Relaxed structures: V3Sn

In V3Sn, a fraction x of the Sn atoms was replaced by Al. Every composition used one cell of 16 atoms with 4 of these sites, and the atoms and the lattice relaxed.

V3Sn (Pm-3n), relaxed in HISS:
{"group": "Pm-3n", "cell": {"a": 4.891}, "sites": [["Sn", "2a", 0, 0, 0], ["V", "6c", 0, 0.5, 0.25]]}

V12AlSn3 (Fm-3), relaxed in PBEsol:
{"group": "Fm-3", "cell": {"a": 9.739}, "sites": [["Al", "4a", 0, 0, 0], ["Sn", "4b", 0, 0, 0.5], ["Sn", "8c", 0.25, 0.25, 0.25], ["V", "48h", 0, 0.2396, 0.1201]]}

V12AlSn3 (Fm-3), relaxed in HISS:
{"group": "Fm-3", "cell": {"a": 9.726}, "sites": [["Al", "4a", 0, 0, 0], ["Sn", "4b", 0, 0, 0.5], ["Sn", "8c", 0.25, 0.25, 0.25], ["V", "48h", 0, 0.2385, 0.122]]}

V12AlSn3 (Fm-3), relaxed in HSE06:
{"group": "Fm-3", "cell": {"a": 9.764}, "sites": [["Al", "4a", 0, 0, 0], ["Sn", "4b", 0, 0, 0.5], ["Sn", "8c", 0.25, 0.25, 0.25], ["V", "48h", 0, 0.2375, 0.1207]]}

V6AlSn (Pm-3), spin-polarized, relaxed in r2SCAN:
{"group": "Pm-3", "cell": {"a": 4.861}, "sites": [["Al", "1a", 0, 0, 0], ["Sn", "1b", 0.5, 0.5, 0.5], ["V", "6f", 0, 0.5, 0.233]]}

V6AlSn (Pm-3), spin-polarized, relaxed in PBEsol:
{"group": "Pm-3", "cell": {"a": 4.828}, "sites": [["Al", "1a", 0, 0, 0], ["Sn", "1b", 0.5, 0.5, 0.5], ["V", "6f", 0, 0.5, 0.2345]]}

V6AlSn (Pm-3), spin-polarized, relaxed in HISS:
{"group": "Pm-3", "cell": {"a": 4.809}, "sites": [["Al", "1a", 0, 0, 0], ["Sn", "1b", 0.5, 0.5, 0.5], ["V", "6f", 0, 0.5, 0.2243]]}

V6AlSn (Pm-3), spin-polarized, relaxed in HSE06:
{"group": "Pm-3", "cell": {"a": 4.832}, "sites": [["Al", "1a", 0, 0, 0], ["Sn", "1b", 0.5, 0.5, 0.5], ["V", "6f", 0, 0.5, 0.2274]]}

V12Al3Sn (Fm-3), relaxed in PBEsol:
{"group": "Fm-3", "cell": {"a": 9.587}, "sites": [["Al", "4a", 0, 0, 0], ["Al", "8c", 0.25, 0.25, 0.25], ["Sn", "4b", 0, 0, 0.5], ["V", "48h", 0, 0.1282, 0.2413]]}

V12Al3Sn (Fm-3), relaxed in HISS:
{"group": "Fm-3", "cell": {"a": 9.589}, "sites": [["Al", "4a", 0, 0, 0], ["Al", "8c", 0.25, 0.25, 0.25], ["Sn", "4b", 0, 0, 0.5], ["V", "48h", 0, 0.1257, 0.2379]]}

V12Al3Sn (Fm-3), relaxed in HSE06:
{"group": "Fm-3", "cell": {"a": 9.621}, "sites": [["Al", "4a", 0, 0, 0], ["Al", "8c", 0.25, 0.25, 0.25], ["Sn", "4b", 0, 0, 0.5], ["V", "48h", 0, 0.1258, 0.2376]]}

V3Al (Pm-3n), spin-polarized, relaxed in r2SCAN:
{"group": "Pm-3n", "cell": {"a": 4.786}, "sites": [["Al", "2a", 0, 0, 0], ["V", "6c", 0, 0.5, 0.25]]}

V3Al (Pm-3n), spin-polarized, relaxed in HISS (doubtful):
{"group": "Pm-3n", "cell": {"a": 4.772}, "sites": [["Al", "2a", 0, 0, 0], ["V", "6c", 0, 0.5, 0.25]]}

V3Al (Pm-3n), spin-polarized, relaxed in HSE06:
{"group": "Pm-3n", "cell": {"a": 4.764}, "sites": [["Al", "2a", 0, 0, 0], ["V", "6c", 0, 0.5, 0.25]]}
